Relaxed structures: SrSbO2Cl

Superlattices of SrSbO2Cl and SrSbO2Br were built with (010) interfaces. Each has n planes of Cl and then n of Br, and n was varied. Indices refer to the conventional cell of the ordered crystal (P21/m). Each stands free: its atoms and lattice relaxed, so the two kinds of layer share one in-plane lattice. The two pure crystals are given unstrained, in the same structure.

SrSbO2Cl (P21/m), relaxed in PBEsol (VASP):
{"group": "P2_1/m", "cell": {"a": 6.764, "b": 4.149, "c": 7.653, "beta": 103.76}, "sites": [["Cl", "2e", 0.4216, 0.25, 0.6805], ["O", "2e", 0.0068, 0.25, 0.3357], ["O", "2e", 0.0447, 0.25, 0.922], ["Sb", "2e", 0.158, 0.75, 0.9127], ["Sr", "2e", 0.1933, 0.75, 0.4255]]}

SrSbO2Cl (P21/m), relaxed in r2SCAN (VASP):
{"group": "P2_1/m", "cell": {"a": 6.865, "b": 4.164, "c": 7.692, "beta": 103.53}, "sites": [["Cl", "2e", 0.4201, 0.25, 0.6755], ["O", "2e", 0.0056, 0.25, 0.3316], ["O", "2e", 0.0458, 0.25, 0.9244], ["Sb", "2e", 0.1544, 0.75, 0.9138], ["Sr", "2e", 0.1931, 0.75, 0.4252]]}

Sr2Sb2O4BrCl (Pm), 1 + 1 superlattice, relaxed in PBEsol (VASP):
{"group": "Pm", "cell": {"a": 6.909, "b": 4.16, "c": 7.662, "beta": 103.59}, "sites": [["Br", "1b", 0.4272, 0.5, 0.6994], ["Cl", "1a", 0.5788, 0, 0.3235], ["O", "1a", 0.9509, 0, 0.0759], ["O", "1a", 0.9954, 0, 0.6604], ["O", "1b", 0.0113, 0.5, 0.3339], ["O", "1b", 0.0368, 0.5, 0.918], ["Sb", "1a", 0.1505, 0, 0.9106], ["Sb", "1b", 0.8431, 0.5, 0.0877], ["Sr", "1a", 0.1922, 0, 0.4194], ["Sr", "1b", 0.8137, 0.5, 0.5712]]}

Sr2Sb2O4BrCl (Pm), 1 + 1 superlattice, relaxed in r2SCAN (VASP):
{"group": "Pm", "cell": {"a": 7.023, "b": 4.176, "c": 7.702, "beta": 103.47}, "sites": [["Br", "1b", 0.4268, 0.5, 0.6941], ["Cl", "1a", 0.5801, 0, 0.3273], ["O", "1a", 0.9496, 0, 0.0736], ["O", "1a", 0.9963, 0, 0.6648], ["O", "1b", 0.0105, 0.5, 0.33], ["O", "1b", 0.0373, 0.5, 0.9206], ["Sb", "1a", 0.1462, 0, 0.9123], ["Sb", "1b", 0.8465, 0.5, 0.0868], ["Sr", "1a", 0.1927, 0, 0.4195], ["Sr", "1b", 0.814, 0.5, 0.571]]}

Sr2Sb2O4BrCl (P-1), 2 + 2 superlattice, relaxed in PBEsol (VASP):
{"group": "P-1", "cell": {"a": 6.911, "b": 7.665, "c": 8.319, "alpha": 90.01, "beta": 90.17, "gamma": 103.72}, "sites": [["Br", "2i", 0.4285, 0.7, 0.3774], ["Cl", "2i", 0.4211, 0.6759, 0.8743], ["O", "2i", 0.0027, 0.336, 0.8765], ["O", "2i", 0.0125, 0.3375, 0.3736], ["O", "2i", 0.042, 0.9209, 0.8757], ["O", "2i", 0.0438, 0.9214, 0.3745], ["Sb", "2i", 0.1517, 0.9105, 0.6264], ["Sb", "2i", 0.1559, 0.9132, 0.1245], ["Sr", "2i", 0.1839, 0.4249, 0.6284], ["Sr", "2i", 0.1942, 0.4239, 0.1225]]}

Sr2Sb2O4BrCl (P-1), 2 + 2 superlattice, relaxed in r2SCAN (VASP):
{"group": "P-1", "cell": {"a": 7.026, "b": 7.705, "c": 8.351, "alpha": 90.02, "beta": 90.19, "gamma": 103.59}, "sites": [["Br", "2i", 0.428, 0.695, 0.3774], ["Cl", "2i", 0.4198, 0.6716, 0.8746], ["O", "2i", 0.002, 0.3319, 0.8766], ["O", "2i", 0.0115, 0.3333, 0.3735], ["O", "2i", 0.0428, 0.9234, 0.8757], ["O", "2i", 0.0447, 0.9237, 0.3745], ["Sb", "2i", 0.1478, 0.9118, 0.6267], ["Sb", "2i", 0.1521, 0.9144, 0.1243], ["Sr", "2i", 0.1837, 0.4251, 0.6285], ["Sr", "2i", 0.1945, 0.424, 0.1225]]}

SrSbO2Br (P21/m), relaxed in PBEsol (VASP):
{"group": "P2_1/m", "cell": {"a": 7.043, "b": 4.172, "c": 7.667, "beta": 103.61}, "sites": [["Br", "2e", 0.4271, 0.25, 0.6966], ["O", "2e", 0.0081, 0.25, 0.3374], ["O", "2e", 0.0418, 0.25, 0.9205], ["Sb", "2e", 0.1506, 0.75, 0.9113], ["Sr", "2e", 0.1845, 0.75, 0.4226]]}

SrSbO2Br (P21/m), relaxed in r2SCAN (VASP):
{"group": "P2_1/m", "cell": {"a": 7.172, "b": 4.19, "c": 7.707, "beta": 103.52}, "sites": [["Br", "2e", 0.4265, 0.25, 0.6921], ["O", "2e", 0.0077, 0.25, 0.3335], ["O", "2e", 0.0425, 0.25, 0.9229], ["Sb", "2e", 0.1463, 0.75, 0.9124], ["Sr", "2e", 0.1849, 0.75, 0.4232]]}
